Relaxed structures: Nb3MoAl2C2

In Nb3MoAl2C2, one Nb atom in 12 (site 1 of 3) was replaced by V, Cr or Ta. All runs used one cell of 32 atoms, in which the atoms and the lattice relaxed.

Nb3MoAl2C2 (P3m1), relaxed in N12 (VASP):
{"group": "P3m1", "cell": {"a": 3.07, "c": 13.675}, "sites": [["Al", "1a", 0, 0, 0.7484], ["Al", "1c", "2/3", "1/3", 0.256], ["C", "1b", "1/3", "2/3", 0.002], ["C", "1b", "1/3", "2/3", 0.4941], ["Mo", "1a", 0, 0, 0.4119], ["Nb", "1a", 0, 0, 0.0913], ["Nb", "1c", "2/3", "1/3", 0.5836], ["Nb", "1c", "2/3", "1/3", 0.9127]]}

V substituting for Nb (site 1 of 3) in Nb3MoAl2C2 (P3m1), 1 in 12, relaxed in r2SCAN (our DFT code):
{"group": "P3m1", "cell": {"a": 6.157, "c": 13.711}, "sites": [["Al", "1a", 0, 0, 0.7441], ["Al", "1c", "2/3", "1/3", 0.2514], ["Al", "3d", 0.1596, 0.3192, 0.2491], ["Al", "3d", 0.5005, 0.001, 0.7446], ["C", "1b", "1/3", "2/3", 0.5055], ["C", "1b", "1/3", "2/3", 0.9991], ["C", "3d", 0.3267, 0.1633, 0.0016], ["C", "3d", 0.3345, 0.1672, 0.5055], ["Mo", "1c", "2/3", "1/3", 0.5888], ["Mo", "3d", 0.1668, 0.3336, 0.5891], ["Nb", "1a", 0, 0, 0.4152], ["Nb", "1c", "2/3", "1/3", 0.9092], ["Nb", "3d", 0, 0.5, 0.0903], ["Nb", "3d", 0.0006, 0.5003, 0.4129], ["Nb", "3d", 0.1664, 0.3327, 0.9085], ["V", "1a", 0, 0, 0.0818]]}

V substituting for Nb (site 1 of 3) in Nb3MoAl2C2 (P3m1), 1 in 12, relaxed in PBEsol (our DFT code):
{"group": "P3m1", "cell": {"a": 6.126, "c": 13.636}, "sites": [["Al", "1a", 0, 0, 0.7446], ["Al", "1c", "2/3", "1/3", 0.2512], ["Al", "3d", 0.1604, 0.3207, 0.2489], ["Al", "3d", 0.5005, 0.001, 0.745], ["C", "1b", "1/3", "2/3", 0.5053], ["C", "1b", "1/3", "2/3", 0.9991], ["C", "3d", 0.3269, 0.1635, 0.0015], ["C", "3d", 0.3343, 0.1672, 0.5054], ["Mo", "1c", "2/3", "1/3", 0.5885], ["Mo", "3d", 0.1668, 0.3336, 0.5887], ["Nb", "1a", 0, 0, 0.4152], ["Nb", "1c", "2/3", "1/3", 0.9099], ["Nb", "3d", 0.0001, 0.5001, 0.0898], ["Nb", "3d", 0.0005, 0.5002, 0.4133], ["Nb", "3d", 0.1663, 0.3326, 0.909], ["V", "1a", 0, 0, 0.0816]]}

V substituting for Nb (site 1 of 3) in Nb3MoAl2C2 (P3m1), 1 in 12, relaxed in N12 (VASP):
{"group": "P3m1", "cell": {"a": 6.12, "c": 13.617}, "sites": [["Al", "1a", 0, 0, 0.7446], ["Al", "1c", "2/3", "1/3", 0.2513], ["Al", "3d", 0.1609, 0.3217, 0.2485], ["Al", "3d", 0.5003, 0.0007, 0.745], ["C", "1b", "1/3", "2/3", 0.5051], ["C", "1b", "1/3", "2/3", 0.9991], ["C", "3d", 0.3276, 0.1638, 0.0013], ["C", "3d", 0.3342, 0.1671, 0.5052], ["Mo", "1c", "2/3", "1/3", 0.5879], ["Mo", "3d", 0.1668, 0.3336, 0.588], ["Nb", "1a", 0, 0, 0.4163], ["Nb", "1c", "2/3", "1/3", 0.911], ["Nb", "3d", 0.0002, 0.5001, 0.0887], ["Nb", "3d", 0.0004, 0.5002, 0.4144], ["Nb", "3d", 0.1663, 0.3325, 0.9102], ["V", "1a", 0, 0, 0.0806]]}

V substituting for Nb (site 1 of 3) in Nb3MoAl2C2 (P3m1), 1 in 12, relaxed in HSE06 (our DFT code):
{"group": "P3m1", "cell": {"a": 6.139, "c": 13.604}, "sites": [["Al", "1a", 0, 0, 0.7438], ["Al", "1c", "2/3", "1/3", 0.2514], ["Al", "3d", 0.1597, 0.3194, 0.2492], ["Al", "3d", 0.5006, 0.0012, 0.7443], ["C", "1b", "1/3", "2/3", 0.5056], ["C", "1b", "1/3", "2/3", 0.999], ["C", "3d", 0.3258, 0.1629, 0.0017], ["C", "3d", 0.3343, 0.1672, 0.5057], ["Mo", "1c", "2/3", "1/3", 0.588], ["Mo", "3d", 0.1669, 0.3337, 0.5884], ["Nb", "1a", 0, 0, 0.4158], ["Nb", "1c", "2/3", "1/3", 0.91], ["Nb", "3d", 0.0001, 0.5001, 0.0898], ["Nb", "3d", 0.0005, 0.5002, 0.4138], ["Nb", "3d", 0.1665, 0.3329, 0.909], ["V", "1a", 0, 0, 0.0805]]}

Cr substituting for Nb (site 1 of 3) in Nb3MoAl2C2 (P3m1), 1 in 12, relaxed in r2SCAN (our DFT code):
{"group": "P3m1", "cell": {"a": 6.16, "c": 13.651}, "sites": [["Al", "1a", 0, 0, 0.7445], ["Al", "1c", "2/3", "1/3", 0.2511], ["Al", "3d", 0.1555, 0.3111, 0.248], ["Al", "3d", 0.5004, 0.0007, 0.745], ["C", "1b", "1/3", "2/3", 0.5052], ["C", "1b", "1/3", "2/3", 0.9996], ["C", "3d", 0.3269, 0.1635, 0.0028], ["C", "3d", 0.3352, 0.1676, 0.5052], ["Cr", "1a", 0, 0, 0.0785], ["Mo", "1c", "2/3", "1/3", 0.5888], ["Mo", "3d", 0.1668, 0.3336, 0.5891], ["Nb", "1a", 0, 0, 0.4154], ["Nb", "1c", "2/3", "1/3", 0.9102], ["Nb", "3d", 0.0005, 0.5002, 0.0907], ["Nb", "3d", 0.0009, 0.5004, 0.4119], ["Nb", "3d", 0.1661, 0.3323, 0.9096]]}

Cr substituting for Nb (site 1 of 3) in Nb3MoAl2C2 (P3m1), 1 in 12, relaxed in PBEsol (our DFT code):
{"group": "P3m1", "cell": {"a": 6.127, "c": 13.586}, "sites": [["Al", "1a", 0, 0, 0.7449], ["Al", "1c", "2/3", "1/3", 0.2509], ["Al", "3d", 0.1569, 0.3138, 0.2479], ["Al", "3d", 0.5004, 0.0008, 0.7454], ["C", "1b", "1/3", "2/3", 0.505], ["C", "1b", "1/3", "2/3", 0.9995], ["C", "3d", 0.3266, 0.1633, 0.0027], ["C", "3d", 0.335, 0.1675, 0.505], ["Cr", "1a", 0, 0, 0.0783], ["Mo", "1c", "2/3", "1/3", 0.5886], ["Mo", "3d", 0.1668, 0.3335, 0.5886], ["Nb", "1a", 0, 0, 0.4154], ["Nb", "1c", "2/3", "1/3", 0.9109], ["Nb", "3d", 0.0006, 0.5003, 0.0902], ["Nb", "3d", 0.0007, 0.5004, 0.4123], ["Nb", "3d", 0.1662, 0.3323, 0.9099]]}

Cr substituting for Nb (site 1 of 3) in Nb3MoAl2C2 (P3m1), 1 in 12, relaxed in N12 (VASP):
{"group": "P3m1", "cell": {"a": 6.119, "c": 13.569}, "sites": [["Al", "1a", 0, 0, 0.7449], ["Al", "1c", "2/3", "1/3", 0.251], ["Al", "3d", 0.1564, 0.3128, 0.2473], ["Al", "3d", 0.5002, 0.0004, 0.7453], ["C", "1b", "1/3", "2/3", 0.5047], ["C", "1b", "1/3", "2/3", 0.9997], ["C", "3d", 0.3277, 0.1638, 0.0025], ["C", "3d", 0.3349, 0.1674, 0.5048], ["Cr", "1a", 0, 0, 0.0777], ["Mo", "1c", "2/3", "1/3", 0.5879], ["Mo", "3d", 0.1668, 0.3337, 0.588], ["Nb", "1a", 0, 0, 0.4164], ["Nb", "1c", "2/3", "1/3", 0.9117], ["Nb", "3d", 0.0005, 0.5003, 0.0893], ["Nb", "3d", 0.0007, 0.5003, 0.4134], ["Nb", "3d", 0.1662, 0.3323, 0.9112]]}

Cr substituting for Nb (site 1 of 3) in Nb3MoAl2C2 (P3m1), 1 in 12, relaxed in HSE06 (our DFT code):
{"group": "P3m1", "cell": {"a": 6.143, "c": 13.544}, "sites": [["Al", "1a", 0, 0, 0.7443], ["Al", "1c", "2/3", "1/3", 0.251], ["Al", "3d", 0.155, 0.3099, 0.2479], ["Al", "3d", 0.5004, 0.0007, 0.7447], ["C", "1b", "1/3", "2/3", 0.5053], ["C", "1b", "1/3", "2/3", 0.9997], ["C", "3d", 0.328, 0.164, 0.0028], ["C", "3d", 0.335, 0.1675, 0.5054], ["Cr", "1a", 0, 0, 0.0763], ["Mo", "1c", "2/3", "1/3", 0.588], ["Mo", "3d", 0.1668, 0.3337, 0.5884], ["Nb", "1a", 0, 0, 0.416], ["Nb", "1c", "2/3", "1/3", 0.9112], ["Nb", "3d", 0.0007, 0.5004, 0.4127], ["Nb", "3d", 0.0008, 0.5004, 0.0905], ["Nb", "3d", 0.1661, 0.3322, 0.9104]]}

Ta substituting for Nb (site 1 of 3) in Nb3MoAl2C2 (P3m1), 1 in 12, relaxed in r2SCAN (our DFT code):
{"group": "P3m1", "cell": {"a": 6.178, "c": 13.756}, "sites": [["Al", "1a", 0, 0, 0.7436], ["Al", "1c", "2/3", "1/3", 0.252], ["Al", "3d", 0.1659, 0.3318, 0.2518], ["Al", "3d", 0.5005, 0.0009, 0.7437], ["C", "1b", "1/3", "2/3", 0.5061], ["C", "1b", "1/3", "2/3", 0.9981], ["C", "3d", 0.3317, 0.1658, 0.9985], ["C", "3d", 0.3334, 0.1667, 0.5061], ["Mo", "1c", "2/3", "1/3", 0.5889], ["Mo", "3d", 0.1667, 0.3335, 0.5891], ["Nb", "1a", 0, 0, 0.415], ["Nb", "1c", "2/3", "1/3", 0.9078], ["Nb", "3d", 0, 0.5, 0.4147], ["Nb", "3d", 0.0002, 0.5001, 0.0893], ["Nb", "3d", 0.1668, 0.3337, 0.907], ["Ta", "1a", 0, 0, 0.0881]]}

Ta substituting for Nb (site 1 of 3) in Nb3MoAl2C2 (P3m1), 1 in 12, relaxed in PBEsol (our DFT code):
{"group": "P3m1", "cell": {"a": 6.147, "c": 13.681}, "sites": [["Al", "1a", 0, 0, 0.744], ["Al", "1c", "2/3", "1/3", 0.2518], ["Al", "3d", 0.1662, 0.3323, 0.2517], ["Al", "3d", 0.5004, 0.0007, 0.7441], ["C", "1b", "1/3", "2/3", 0.506], ["C", "1b", "1/3", "2/3", 0.9981], ["C", "3d", 0.332, 0.166, 0.9984], ["C", "3d", 0.3333, 0.1667, 0.506], ["Mo", "1c", "2/3", "1/3", 0.5885], ["Mo", "3d", 0.1667, 0.3334, 0.5887], ["Nb", "1a", 0, 0, 0.4152], ["Nb", "1c", "2/3", "1/3", 0.9082], ["Nb", "3d", 0, 0.5, 0.415], ["Nb", "3d", 0.0001, 0.5001, 0.0888], ["Nb", "3d", 0.1668, 0.3336, 0.9074], ["Ta", "1a", 0, 0, 0.0879]]}

Ta substituting for Nb (site 1 of 3) in Nb3MoAl2C2 (P3m1), 1 in 12, relaxed in N12 (VASP):
{"group": "P3m1", "cell": {"a": 6.138, "c": 13.67}, "sites": [["Al", "1a", 0, 0, 0.7439], ["Al", "1c", "2/3", "1/3", 0.2517], ["Al", "3d", 0.1661, 0.3322, 0.2515], ["Al", "3d", 0.5003, 0.0006, 0.744], ["C", "1b", "1/3", "2/3", 0.5058], ["C", "1b", "1/3", "2/3", 0.9981], ["C", "3d", 0.3319, 0.166, 0.9984], ["C", "3d", 0.3333, 0.1667, 0.5058], ["Mo", "1c", "2/3", "1/3", 0.5879], ["Mo", "3d", 0.1667, 0.3334, 0.588], ["Nb", "1a", 0, 0, 0.4162], ["Nb", "1c", "2/3", "1/3", 0.9094], ["Nb", "3d", 0.0004, 0.5002, 0.0877], ["Nb", "3d", 0.1668, 0.3336, 0.9086], ["Nb", "3d", 0.5, 0, 0.4161], ["Ta", "1a", 0, 0, 0.0867]]}

Ta substituting for Nb (site 1 of 3) in Nb3MoAl2C2 (P3m1), 1 in 12, relaxed in HSE06 (our DFT code):
{"group": "P3m1", "cell": {"a": 6.162, "c": 13.654}, "sites": [["Al", "1a", 0, 0, 0.7432], ["Al", "1c", "2/3", "1/3", 0.252], ["Al", "3d", 0.1663, 0.3326, 0.2521], ["Al", "3d", 0.5004, 0.0008, 0.7433], ["C", "1b", "1/3", "2/3", 0.5063], ["C", "1b", "1/3", "2/3", 0.998], ["C", "3d", 0.332, 0.166, 0.9982], ["C", "3d", 0.3333, 0.1666, 0.5064], ["Mo", "1c", "2/3", "1/3", 0.5882], ["Mo", "3d", 0.1668, 0.3335, 0.5884], ["Nb", "1a", 0, 0, 0.4158], ["Nb", "1c", "2/3", "1/3", 0.9082], ["Nb", "3d", 0.0001, 0.5001, 0.0886], ["Nb", "3d", 0.1668, 0.3337, 0.9075], ["Nb", "3d", 0.5, 0, 0.4156], ["Ta", "1a", 0, 0, 0.0879]]}
